Computed properties of KAg3Se2 (P-3m1)

This crystal was modelled from CsAg3Se2 (P-3m1) by replacing Cs by K.

Structure relaxed by r2SCAN in our DFT code. Also run on that structure: the hybrid HSE06 (VASP).

Computing times, on virtual CPUs of a shared AMD EPYC server
Method | k-points | One run
r2SCAN (our DFT code) | 5×5×4 | 35 s on 1 CPU
r2SCAN+D3(BJ) (GPAW) | 5×5×4 | not given
MGGAC (VASP) | 5×5×4 | not given
r2SCAN50 (VASP) | 3×3×2 | not given
HSE06 (VASP) | 3×3×2 | not given
One run is the wall time to compute the 6-atom cell from scratch, at fixed geometry with those k-points, plus any analysis of its bands, orbitals and charges, which differs between methods.

For the thermal conductivity, force constants were fitted to randomly displaced supercells, with k-meshes of their own, for the phonons' Boltzmann equation with three-phonon, four-phonon and isotope scattering. The crystal is perfect, ordered and at its 0 K volume, and conduction and scattering by electrons are left out. With r2SCAN or PBEsol, half of about 90 measured crystals came within a fifth and nine in ten within a factor of 2, not counting the softest and most anharmonic, for which no value is given. Heat that tunnels between modes is added, by Wigner's formula. Where vibrations are sensitive to thermal motion, as here, PBEsol has typically come out a sixth too low. A learned potential lacks long-range dipole forces, and is typically 10 to 25% from DFT.

The crystal is trigonal (P-3m1). Its primitive cell in extended XYZ format, in Å:
6
Lattice="5.7866 0 0 -2.8933 5.0113 0 0 0 6.1679" pbc="T T T"
Se 0 3.341 1.205
Se 2.893 1.67 4.963
Ag 2.893 0 3.084
Ag -1.447 2.506 3.084
Ag 1.447 2.506 3.084
K 0 0 0

At 0 K, r2SCAN finds no imaginary vibration at the zone centre.

Method | Band gap (eV) | Formation energy (eV/atom) | Volume per atom (Å³) | Mean lattice thermal conductivity at 300 K (W/(m K))
r2SCAN | 1.85 | −0.481 | 29.81 | 0.552
HSE06 | 2.40 | n/a | n/a | n/a

In r2SCAN the gap is indirect; the valence edge is mainly Se p and Ag d; the conduction edge is mainly Ag p and K s. r2SCAN50 typically makes a semiconductor's gap 2.2 eV too wide. The hybrid r2SCAN50 in the program VASP disagrees on the band gap, giving 4.64 eV. PBEsol in our DFT code disagrees on the formation energy, giving −0.353 eV/atom. Local-orbital LDA in the program SIESTA has no result, as it relaxes the parent to another structure.

A sample of this composition has been made, with a cell that fits C2/m (Duerichen et al., 1997).